Relaxed structures: AgInS2

One point defect at a time was put into AgInS2: S vacancy; In-on-Ag antisite. The perfect cell has 32 atoms. Its lattice was held, and the atoms relaxed.

A neutral S vacancy in AgInS2 (I-42d), 32-atom cell, relaxed in PBEsol (VASP):
{"group": "C2", "cell": {"a": 11.602, "b": 11.602, "c": 12.737, "beta": 117.09}, "sites": [["Ag", "4c", 0.0407, 0.561, 0.3589], ["Ag", "4c", 0.065, 0.3264, 0.8662], ["Ag", "4c", 0.0701, 0.0661, 0.3824], ["Ag", "4c", 0.0768, 0.7693, 0.8392], ["In", "4c", 0.1332, 0.0604, 0.0936], ["In", "4c", 0.1884, 0.3217, 0.6262], ["In", "4c", 0.1911, 0.811, 0.6261], ["In", "4c", 0.1912, 0.5603, 0.1224], ["S", "2a", 0, 0.4404, 0], ["S", "2b", 0, 0.1992, 0.5], ["S", "2b", 0, 0.6904, 0.5], ["S", "4c", 0.1191, 0.1922, 0.2472], ["S", "4c", 0.121, 0.9379, 0.7456], ["S", "4c", 0.1366, 0.6835, 0.2534], ["S", "4c", 0.1614, 0.4508, 0.768], ["S", "4c", 0.2392, 0.1835, 0.9961], ["S", "4c", 0.2406, 0.4409, 0.4914]]}

A neutral In-on-Ag antisite in AgInS2 (I-42d), 32-atom cell, spin-polarized, relaxed in PBEsol (VASP):
{"group": "I-4", "cell": {"a": 8.204, "c": 22.679}, "sites": [["Ag", "2b", 0, 0, 0.5], ["Ag", "2c", 0, 0.5, 0.25], ["Ag", "2d", 0, 0.5, 0.75], ["Ag", "8g", 0.244, 0.7485, 0.3751], ["In", "2a", 0, 0, 0], ["In", "4e", 0, 0, 0.2463], ["In", "4f", 0, 0.5, 0.0008], ["In", "8g", 0.2416, 0.2421, 0.3712], ["S", "8g", 0.0031, 0.7485, 0.1865], ["S", "8g", 0.0033, 0.2506, 0.4381], ["S", "8g", 0.0048, 0.2442, 0.6903], ["S", "8g", 0.0048, 0.2693, 0.9306]]}
